Relaxed structures: HfZrO

Shear strain was applied to HfZrO between [0001] and [1-100]. The strain is the decrease of the right angle between them, in hundredths of a radian. Only the atoms relaxed in the strained cells.

HfZrO (P3m1), relaxed in LDA (Quantum ESPRESSO):
{"group": "P3m1", "cell": {"a": 3.211, "c": 5.036}, "sites": [["Hf", "1b", "1/3", "2/3", 0.9962], ["O", "1a", 0, 0, 0.7463], ["Zr", "1c", "2/3", "1/3", 0.4829]]}

HfZrO (P3m1), relaxed in r2SCAN+D3(BJ) (our DFT code):
{"group": "P3m1", "cell": {"a": 3.226, "c": 5.164}, "sites": [["Hf", "1b", "1/3", "2/3", 0.0031], ["O", "1a", 0, 0, 0.7462], ["Zr", "1c", "2/3", "1/3", 0.4761]]}

HfZrO (P3m1), +1.2% shear strain between [0001] and [1-100], relaxed in r2SCAN (our DFT code):
{"group": "Cm", "cell": {"a": 5.609, "b": 3.238, "c": 5.182, "beta": 90.69}, "sites": [["Hf", "2a", 0.0001, 0, 0.003], ["O", "2a", 0.3334, 0, 0.7463], ["Zr", "2a", 0.1665, 0.5, 0.4762]]}

HfZrO (P3m1), +1.2% shear strain between [0001] and [1-100], relaxed in PBEsol (our DFT code):
{"group": "Cm", "cell": {"a": 5.602, "b": 3.234, "c": 5.09, "beta": 90.69}, "sites": [["Hf", "2a", 0.0004, 0, 0.9985], ["O", "2a", 0.3334, 0, 0.7452], ["Zr", "2a", 0.1662, 0.5, 0.4818]]}

HfZrO (P3m1), +1.2% shear strain between [0001] and [1-100], relaxed in LDA (Quantum ESPRESSO):
{"group": "Cm", "cell": {"a": 5.561, "b": 3.211, "c": 5.036, "beta": 90.69}, "sites": [["Hf", "2a", 0.0008, 0, 0.9961], ["O", "2a", 0.3334, 0, 0.7463], ["Zr", "2a", 0.1658, 0.5, 0.4829]]}

HfZrO (P3m1), +1.2% shear strain between [0001] and [1-100], relaxed in r2SCAN+D3(BJ) (our DFT code):
{"group": "Cm", "cell": {"a": 5.588, "b": 3.226, "c": 5.164, "beta": 90.69}, "sites": [["Hf", "2a", 0.0002, 0, 0.0031], ["O", "2a", 0.3334, 0, 0.7462], ["Zr", "2a", 0.1664, 0.5, 0.4761]]}

HfZrO (P3m1), +2.4% shear strain between [0001] and [1-100], relaxed in r2SCAN (our DFT code):
{"group": "Cm", "cell": {"a": 5.61, "b": 3.238, "c": 5.183, "beta": 91.38}, "sites": [["Hf", "2a", 0.0002, 0, 0.0029], ["O", "2a", 0.3335, 0, 0.7463], ["Zr", "2a", 0.1663, 0.5, 0.4762]]}

HfZrO (P3m1), +2.4% shear strain between [0001] and [1-100], relaxed in PBEsol (our DFT code):
{"group": "Cm", "cell": {"a": 5.602, "b": 3.234, "c": 5.09, "beta": 91.38}, "sites": [["Hf", "2a", 0.001, 0, 0.9984], ["O", "2a", 0.3335, 0, 0.7452], ["Zr", "2a", 0.1655, 0.5, 0.4819]]}

HfZrO (P3m1), +2.4% shear strain between [0001] and [1-100], relaxed in LDA (Quantum ESPRESSO):
{"group": "Cm", "cell": {"a": 5.562, "b": 3.211, "c": 5.036, "beta": 91.38}, "sites": [["Hf", "2a", 0.0019, 0, 0.996], ["O", "2a", 0.3335, 0, 0.7463], ["Zr", "2a", 0.1647, 0.5, 0.4831]]}

HfZrO (P3m1), +2.4% shear strain between [0001] and [1-100], relaxed in r2SCAN+D3(BJ) (our DFT code):
{"group": "Cm", "cell": {"a": 5.589, "b": 3.226, "c": 5.165, "beta": 91.38}, "sites": [["Hf", "2a", 0.0004, 0, 0.0031], ["O", "2a", 0.3335, 0, 0.7462], ["Zr", "2a", 0.1661, 0.5, 0.4761]]}

HfZrO (P3m1), +3.6% shear strain between [0001] and [1-100], relaxed in r2SCAN (our DFT code):
{"group": "Cm", "cell": {"a": 5.61, "b": 3.238, "c": 5.183, "beta": 92.06}, "sites": [["Hf", "2a", 0.0006, 0, 0.0029], ["O", "2a", 0.3335, 0, 0.7463], ["Zr", "2a", 0.1659, 0.5, 0.4762]]}

HfZrO (P3m1), +3.6% shear strain between [0001] and [1-100], relaxed in PBEsol (our DFT code):
{"group": "Cm", "cell": {"a": 5.603, "b": 3.234, "c": 5.091, "beta": 92.06}, "sites": [["Hf", "2a", 0.0018, 0, 0.9982], ["O", "2a", 0.3335, 0, 0.7451], ["Zr", "2a", 0.1647, 0.5, 0.482]]}

HfZrO (P3m1), +3.6% shear strain between [0001] and [1-100], relaxed in LDA (Quantum ESPRESSO):
{"group": "Cm", "cell": {"a": 5.562, "b": 3.211, "c": 5.036, "beta": 92.06}, "sites": [["Hf", "2a", 0.0031, 0, 0.9959], ["O", "2a", 0.3335, 0, 0.7463], ["Zr", "2a", 0.1634, 0.5, 0.4833]]}

HfZrO (P3m1), +3.6% shear strain between [0001] and [1-100], relaxed in r2SCAN+D3(BJ) (our DFT code):
{"group": "Cm", "cell": {"a": 5.589, "b": 3.226, "c": 5.165, "beta": 92.06}, "sites": [["Hf", "2a", 0.0008, 0, 0.0031], ["O", "2a", 0.3335, 0, 0.7462], ["Zr", "2a", 0.1657, 0.5, 0.4762]]}
